Relaxed structures: Pt3Au2

One point defect at a time was put into Pt3Au2: Pt vacancy (next to 6 Au and 6 Pt); Au vacancy; C interstitial. The perfect cell has 35 atoms. Its lattice was held, and the atoms relaxed.

Pt3Au2 (P-3m1), relaxed in r2SCAN+SOC:
{"group": "P-3m1", "cell": {"a": 2.796, "c": 11.879}, "sites": [["Au", "2d", "1/3", "2/3", 0.2004], ["Pt", "1a", 0, 0, 0], ["Pt", "2d", "1/3", "2/3", 0.5982]]}

A neutral Pt vacancy (next to 6 Au and 6 Pt) in Pt3Au2 (P-3m1), 35-atom cell, relaxed in r2SCAN:
{"group": "P-3", "cell": {"a": 7.393, "c": 11.933}, "sites": [["Au", "2d", "1/3", "2/3", 0.2016], ["Au", "6g", 0.0469, 0.8116, 0.1935], ["Au", "6g", 0.0947, 0.6194, 0.8009], ["Pt", "2d", "1/3", "2/3", 0.5999], ["Pt", "6g", 0.0478, 0.8109, 0.6004], ["Pt", "6g", 0.0954, 0.6194, 0.4024], ["Pt", "6g", 0.1408, 0.4264, 0.0002]]}

A neutral Pt vacancy (next to 6 Au and 6 Pt) in Pt3Au2 (P-3m1), 35-atom cell, relaxed in PBEsol:
{"group": "P-3", "cell": {"a": 7.357, "c": 11.787}, "sites": [["Au", "2d", "1/3", "2/3", 0.201], ["Au", "6g", 0.0469, 0.8117, 0.194], ["Au", "6g", 0.0947, 0.6193, 0.801], ["Pt", "2d", "1/3", "2/3", 0.5998], ["Pt", "6g", 0.0478, 0.8107, 0.6002], ["Pt", "6g", 0.0953, 0.6192, 0.4021], ["Pt", "6g", 0.141, 0.4263, 0.0001]]}

A neutral Au vacancy in Pt3Au2 (P-3m1), 35-atom cell, relaxed in r2SCAN:
{"group": "P3", "cell": {"a": 7.393, "c": 11.933}, "sites": [["Au", "1a", 0, 0, 0.8009], ["Au", "3d", 0.0854, 0.6126, 0.2006], ["Au", "3d", 0.1434, 0.4286, 0.8005], ["Au", "3d", 0.2478, 0.0539, 0.2003], ["Au", "3d", 0.4289, 0.2857, 0.8002], ["Pt", "1a", 0, 0, 0.3993], ["Pt", "1b", "1/3", "2/3", 0.0032], ["Pt", "1c", "2/3", "1/3", 0.5957], ["Pt", "3d", 0.0469, 0.8083, 0.0025], ["Pt", "3d", 0.0951, 0.6184, 0.597], ["Pt", "3d", 0.1414, 0.4282, 0.3996], ["Pt", "3d", 0.2377, 0.0476, 0.5975], ["Pt", "3d", 0.4302, 0.2858, 0.3987], ["Pt", "3d", 0.4794, 0.099, 0.0033]]}

A neutral Au vacancy in Pt3Au2 (P-3m1), 35-atom cell, relaxed in PBEsol:
{"group": "P3", "cell": {"a": 7.357, "c": 11.787}, "sites": [["Au", "1a", 0, 0, 0.8008], ["Au", "3d", 0.086, 0.613, 0.2005], ["Au", "3d", 0.1432, 0.4287, 0.8007], ["Au", "3d", 0.2472, 0.0535, 0.2001], ["Au", "3d", 0.4289, 0.2857, 0.8003], ["Pt", "1a", 0, 0, 0.3991], ["Pt", "1b", "1/3", "2/3", 0.0032], ["Pt", "1c", "2/3", "1/3", 0.5961], ["Pt", "3d", 0.047, 0.8084, 0.0022], ["Pt", "3d", 0.0952, 0.6186, 0.5973], ["Pt", "3d", 0.1416, 0.4281, 0.3997], ["Pt", "3d", 0.2378, 0.0476, 0.5975], ["Pt", "3d", 0.4303, 0.2858, 0.3987], ["Pt", "3d", 0.4795, 0.099, 0.0032]]}

A neutral C interstitial in Pt3Au2 (P-3m1), 35-atom cell, relaxed in r2SCAN:
{"group": "P-3", "cell": {"a": 7.393, "c": 11.933}, "sites": [["Au", "2d", "1/3", "2/3", 0.1988], ["Au", "6g", 0.0478, 0.8096, 0.1988], ["Au", "6g", 0.0955, 0.6178, 0.8018], ["C", "1b", 0, 0, 0.5], ["Pt", "1a", 0, 0, 0], ["Pt", "2d", "1/3", "2/3", 0.5999], ["Pt", "6g", 0.0517, 0.8052, 0.6023], ["Pt", "6g", 0.0972, 0.6134, 0.3998], ["Pt", "6g", 0.143, 0.4284, 0.0004]]}

A neutral C interstitial in Pt3Au2 (P-3m1), 35-atom cell, relaxed in PBEsol:
{"group": "P-3", "cell": {"a": 7.357, "c": 11.787}, "sites": [["Au", "2d", "1/3", "2/3", 0.199], ["Au", "6g", 0.0478, 0.8095, 0.1986], ["Au", "6g", 0.0954, 0.6177, 0.8019], ["C", "1b", 0, 0, 0.5], ["Pt", "1a", 0, 0, 0], ["Pt", "2d", "1/3", "2/3", 0.5999], ["Pt", "6g", 0.0511, 0.8045, 0.6026], ["Pt", "6g", 0.0971, 0.6146, 0.4], ["Pt", "6g", 0.1431, 0.4285, 0.0004]]}

A neutral C interstitial in Pt3Au2 (P-3m1), 35-atom cell, relaxed in r2SCAN+SOC:
{"group": "P-3", "cell": {"a": 7.398, "c": 11.879}, "sites": [["Au", "2d", "1/3", "2/3", 0.199], ["Au", "6g", 0.0478, 0.8095, 0.1986], ["Au", "6g", 0.0955, 0.6178, 0.8018], ["C", "1b", 0, 0, 0.5], ["Pt", "1a", 0, 0, 0], ["Pt", "2d", "1/3", "2/3", 0.5995], ["Pt", "6g", 0.051, 0.8043, 0.6026], ["Pt", "6g", 0.0969, 0.6141, 0.3999], ["Pt", "6g", 0.143, 0.4285, 0.0004]]}
